Relaxed structures: Pt3S2Se4

One point defect at a time was put into Pt3S2Se4: S vacancy (site 1 of 2); Pt vacancy (site 3 of 3). The perfect cell has 36 atoms. Its lattice was held, and the atoms relaxed.

Pt3S2Se4 (P3m1), relaxed in r2SCAN+D3(BJ) (VASP):
{"group": "P3m1", "cell": {"a": 3.67, "c": 15.536}, "sites": [["Pt", "1a", 0, 0, 0.0059], ["Pt", "1a", 0, 0, 0.3317], ["Pt", "1a", 0, 0, 0.6571], ["S", "1c", "2/3", "1/3", 0.2555], ["S", "1c", "2/3", "1/3", 0.5809], ["Se", "1b", "1/3", "2/3", 0.0912], ["Se", "1b", "1/3", "2/3", 0.4159], ["Se", "1b", "1/3", "2/3", 0.7415], ["Se", "1c", "2/3", "1/3", 0.9202]]}

Pt3S2Se4 (P3m1), relaxed in rev-vdW-DF2 (VASP):
{"group": "P3m1", "cell": {"a": 3.717, "c": 14.816}, "sites": [["Pt", "1a", 0, 0, 0.3423], ["Pt", "1a", 0, 0, 0.6686], ["Pt", "1a", 0, 0, 0.9949], ["S", "1b", "1/3", "2/3", 0.422], ["S", "1b", "1/3", "2/3", 0.7481], ["Se", "1b", "1/3", "2/3", 0.0846], ["Se", "1c", "2/3", "1/3", 0.2537], ["Se", "1c", "2/3", "1/3", 0.5803], ["Se", "1c", "2/3", "1/3", 0.9054]]}

Pt3S2Se4 (P3m1), relaxed in optB88-vdW (CP2K):
{"group": "P3m1", "cell": {"a": 3.725, "c": 15.614}, "sites": [["Pt", "1a", 0, 0, 0.0059], ["Pt", "1a", 0, 0, 0.3314], ["Pt", "1a", 0, 0, 0.6567], ["S", "1b", "1/3", "2/3", 0.2545], ["S", "1b", "1/3", "2/3", 0.5798], ["Se", "1b", "1/3", "2/3", 0.9188], ["Se", "1c", "2/3", "1/3", 0.0927], ["Se", "1c", "2/3", "1/3", 0.4172], ["Se", "1c", "2/3", "1/3", 0.7429]]}

A neutral S vacancy (site 1 of 2) in Pt3S2Se4 (P3m1), 36-atom cell, relaxed in r2SCAN+D3(BJ) (VASP):
{"group": "P3m1", "cell": {"a": 7.339, "c": 15.536}, "sites": [["Pt", "1b", "1/3", "2/3", 0.0001], ["Pt", "1b", "1/3", "2/3", 0.3411], ["Pt", "1b", "1/3", "2/3", 0.6655], ["Pt", "3d", 0.3333, 0.1667, 0.6675], ["Pt", "3d", 0.3334, 0.1667, 0.9982], ["Pt", "3d", 0.3421, 0.171, 0.3374], ["S", "1a", 0, 0, 0.7441], ["S", "3d", 0.002, 0.501, 0.7428], ["S", "3d", 0.5022, 0.0043, 0.4156], ["Se", "1a", 0, 0, 0.0838], ["Se", "1c", "2/3", "1/3", 0.245], ["Se", "1c", "2/3", "1/3", 0.5834], ["Se", "1c", "2/3", "1/3", 0.9122], ["Se", "3d", 0.1645, 0.329, 0.2592], ["Se", "3d", 0.1651, 0.3302, 0.582], ["Se", "3d", 0.1674, 0.3348, 0.9134], ["Se", "3d", 0.5016, 0.0033, 0.0847]]}

A neutral S vacancy (site 1 of 2) in Pt3S2Se4 (P3m1), 36-atom cell, relaxed in rev-vdW-DF2 (VASP):
{"group": "P3m1", "cell": {"a": 7.434, "c": 14.816}, "sites": [["Pt", "1b", "1/3", "2/3", 0.3427], ["Pt", "1b", "1/3", "2/3", 0.6668], ["Pt", "1b", "1/3", "2/3", 0.9983], ["Pt", "3d", 0.3334, 0.1667, 0.9966], ["Pt", "3d", 0.3335, 0.1667, 0.6687], ["Pt", "3d", 0.3409, 0.1704, 0.3392], ["S", "1a", 0, 0, 0.7484], ["S", "3d", 0.0016, 0.5008, 0.747], ["S", "3d", 0.5027, 0.0054, 0.4198], ["Se", "1a", 0, 0, 0.0866], ["Se", "1c", "2/3", "1/3", 0.2398], ["Se", "1c", "2/3", "1/3", 0.5803], ["Se", "1c", "2/3", "1/3", 0.9066], ["Se", "3d", 0.1642, 0.3284, 0.2572], ["Se", "3d", 0.1651, 0.3303, 0.579], ["Se", "3d", 0.167, 0.3341, 0.9078], ["Se", "3d", 0.5019, 0.0038, 0.0874]]}

A neutral S vacancy (site 1 of 2) in Pt3S2Se4 (P3m1), 36-atom cell, relaxed in optB88-vdW (CP2K):
{"group": "P3m1", "cell": {"a": 7.449, "c": 15.614}, "sites": [["Pt", "1b", "1/3", "2/3", 0.3429], ["Pt", "1b", "1/3", "2/3", 0.6662], ["Pt", "1b", "1/3", "2/3", 0.9986], ["Pt", "3d", 0.3333, 0.1667, 0.6681], ["Pt", "3d", 0.3334, 0.1667, 0.9968], ["Pt", "3d", 0.3418, 0.1709, 0.3395], ["S", "1a", 0, 0, 0.7453], ["S", "3d", 0.0019, 0.5009, 0.744], ["S", "3d", 0.5023, 0.0046, 0.4178], ["Se", "1a", 0, 0, 0.084], ["Se", "1c", "2/3", "1/3", 0.2441], ["Se", "1c", "2/3", "1/3", 0.5823], ["Se", "1c", "2/3", "1/3", 0.9094], ["Se", "3d", 0.1644, 0.3289, 0.2592], ["Se", "3d", 0.1652, 0.3303, 0.5808], ["Se", "3d", 0.1673, 0.3346, 0.9105], ["Se", "3d", 0.5017, 0.0034, 0.0849]]}

A neutral Pt vacancy (site 3 of 3) in Pt3S2Se4 (P3m1), 36-atom cell, relaxed in r2SCAN+D3(BJ) (VASP):
{"group": "P3m1", "cell": {"a": 7.339, "c": 15.536}, "sites": [["Pt", "1a", 0, 0, 0.3551], ["Pt", "1a", 0, 0, 0.9801], ["Pt", "3d", 0.0011, 0.5006, 0.67], ["Pt", "3d", 0.0016, 0.5008, 0.3561], ["Pt", "3d", 0.5008, 0.0016, 0.9787], ["S", "1c", "2/3", "1/3", 0.4378], ["S", "1c", "2/3", "1/3", 0.7444], ["S", "3d", 0.1666, 0.3332, 0.4311], ["S", "3d", 0.1758, 0.3515, 0.7489], ["Se", "1b", "1/3", "2/3", 0.2681], ["Se", "1b", "1/3", "2/3", 0.5864], ["Se", "1b", "1/3", "2/3", 0.8884], ["Se", "1c", "2/3", "1/3", 0.0677], ["Se", "3d", 0.168, 0.336, 0.065], ["Se", "3d", 0.3325, 0.1662, 0.8948], ["Se", "3d", 0.3347, 0.1673, 0.5853], ["Se", "3d", 0.3358, 0.1679, 0.2713]]}

A neutral Pt vacancy (site 3 of 3) in Pt3S2Se4 (P3m1), 36-atom cell, relaxed in rev-vdW-DF2 (VASP):
{"group": "P3m1", "cell": {"a": 7.434, "c": 14.816}, "sites": [["Pt", "1b", "1/3", "2/3", 0.3466], ["Pt", "1b", "1/3", "2/3", 0.9897], ["Pt", "3d", 0.3308, 0.1654, 0.9888], ["Pt", "3d", 0.3344, 0.1672, 0.669], ["Pt", "3d", 0.3358, 0.1679, 0.3473], ["S", "1a", 0, 0, 0.4355], ["S", "1a", 0, 0, 0.747], ["S", "3d", 0.5004, 0.0008, 0.426], ["S", "3d", 0.5105, 0.0209, 0.7526], ["Se", "1a", 0, 0, 0.0832], ["Se", "1c", "2/3", "1/3", 0.2539], ["Se", "1c", "2/3", "1/3", 0.5811], ["Se", "1c", "2/3", "1/3", 0.8925], ["Se", "3d", 0.1644, 0.3288, 0.5795], ["Se", "3d", 0.1651, 0.3301, 0.2596], ["Se", "3d", 0.1668, 0.3336, 0.8999], ["Se", "3d", 0.5015, 0.0031, 0.0779]]}

A neutral Pt vacancy (site 3 of 3) in Pt3S2Se4 (P3m1), 36-atom cell, relaxed in optB88-vdW (CP2K):
{"group": "P3m1", "cell": {"a": 7.449, "c": 15.614}, "sites": [["Pt", "1a", 0, 0, 0.351], ["Pt", "1a", 0, 0, 0.9851], ["Pt", "3d", 0.0015, 0.5007, 0.6701], ["Pt", "3d", 0.0016, 0.5008, 0.3519], ["Pt", "3d", 0.5008, 0.0016, 0.9837], ["S", "1c", "2/3", "1/3", 0.4342], ["S", "1c", "2/3", "1/3", 0.7454], ["S", "3d", 0.1667, 0.3333, 0.4277], ["S", "3d", 0.175, 0.3501, 0.7488], ["Se", "1b", "1/3", "2/3", 0.2622], ["Se", "1b", "1/3", "2/3", 0.5842], ["Se", "1b", "1/3", "2/3", 0.8916], ["Se", "1c", "2/3", "1/3", 0.0742], ["Se", "3d", 0.168, 0.3361, 0.0711], ["Se", "3d", 0.3325, 0.1662, 0.898], ["Se", "3d", 0.3331, 0.1666, 0.5842], ["Se", "3d", 0.3359, 0.1679, 0.2656]]}
